Computed properties of Sn5Si4C3 (Pm)

Sn5Si4C3 was built from Ge5Si4C3 (Pm; itself made from Ge by substitution) by replacing Ge by Sn.

Method
The geometry is from r2SCAN (VASP, 520 eV cutoff) under symmetry constraints. Values from the machine-learned potential PET-OMat-S follow a separate relaxation.

Computing times, on virtual CPUs of a shared Intel Xeon server
Method | k-points | One run
r2SCAN (VASP) | 5×9×4 | not given
r2SCAN (GPAW) | 5×9×4 | 11 min on 8 CPUs
TM (VASP) | 5×9×4 | not given
HSE06 (VASP) | 6×10×4 | not given
PET-OMat-S | n/a | under 1 s on 1 CPU
One run is the wall time to compute the 12-atom cell from scratch, at fixed geometry with those k-points, plus any analysis of its bands, orbitals and charges, which differs between methods. HSE06 (VASP) takes its exact exchange from every second k-point along each axis.

The formation energy's elemental references include diamond-cubic C.

Structure
The crystal is monoclinic (Pm). Its primitive cell in extended XYZ format, in Å:
12
Lattice="-0.0522 0 -6.822 0 3.8154 0 9.3574 0 0.0497" pbc="T T T"
C 8.488 1.908 -1.257
C 6.03 0 -4.003
C 5.556 0 -2.564
Si 9.176 1.908 -2.98
Si 2.95 1.908 -5.817
Si 2.539 0 -0.224
Si 3.648 0 -2.305
Sn 9.213 0 -0.266
Sn 8.238 0 -4.373
Sn 5.465 1.908 -5.257
Sn 6.271 1.908 -1.326
Sn 2.345 1.908 -3.365

Properties
Property | Method and value
Formation energy (eV/atom) | r2SCAN gives 0.501, PET-OMat-S gives 0.484
Volume per atom (Å³) | r2SCAN gives 20.30, PET-OMat-S gives 20.63
Bulk modulus (GPa) | PET-OMat-S gives 69

It has no band gap in r2SCAN. It has none in HSE06 either.

Stability
At 0 K, PET-OMat-S finds no imaginary vibration in a supercell of 48 atoms. In r2SCAN it is unstable against its elements.